Hexagonal Co2Ti2SiGe from first principles

Co2Ti2SiGe was derived from Co2Ni2SiGe (P-6m2; itself made from Co2Ge by substitution) by replacing Ni by Ti.

Method
PBEsol: plane-wave DFT (our DFT code), gave the structure
PET-OMat-S: machine-learned potential, relaxed for itself
r2SCAN: meta-GGA DFT (our DFT code), at the PBEsol geometry
PBE: plane-wave DFT (VASP), relaxed for itself

Computing times, on virtual CPUs of a shared Intel Xeon (Granite Rapids) server
Method | k-points | One run
PBEsol (our DFT code) | 11×11×7 | 3.1 min on 2 CPUs
PBE (VASP) | 11×11×7 | not given
r2SCAN (our DFT code) | 11×11×7 | 2.9 min on 2 CPUs
PET-OMat-S | n/a | under 1 s on 1 CPU
One run is the wall time to compute the 6-atom cell from scratch, at fixed geometry with those k-points, plus any analysis of its bands, orbitals and charges, which differs between methods.

A machine-learned potential finds that this structure, once disturbed, distorts and gains at least 268 meV per atom. The density of states is a broadened average over interpolated bands, and can be 20% or more from the value at the Fermi level itself. Bulk Co2Ti2SiGe was computed with parallel spins. At its relaxed geometry under PBEsol, the lower of two antiparallel starts ends within 15 meV per magnetic atom, so the true order is left open.

Structure
The crystal is hexagonal (P-6m2). Its primitive cell in POSCAR format:
Co2Ti2SiGe
1.0
4.2797 0 0
-2.1398 3.7063 0
0 0 4.9784
Si Co Ti Ge
1 2 2 1
Direct
0 0 0
0.6667 0.3333 0.2444
0.6667 0.3333 0.7556
0.3333 0.6667 0
0 0 0.5
0.3333 0.6667 0.5

Properties
Property | PBEsol | PET-OMat-S | r2SCAN | PBE
Formation energy (eV/atom) | −0.304 | −0.263 | n/a | n/a
Spin moment per atom (μB) | 0.41 | n/a | 0.86 | 0.44
Volume per atom (Å³) | 13.16 | 13.77 | n/a | 13.74
Density of states at E_F (states/eV per atom) | 1.24 | n/a | 0.67 | 1.31

It has no band gap in PBEsol, and the states at the Fermi level are mainly Co d and Ti d.

Stability
At 0 K, PET-OMat-S finds it unstable, with imaginary vibration at the zone centre (down to 63i cm⁻¹).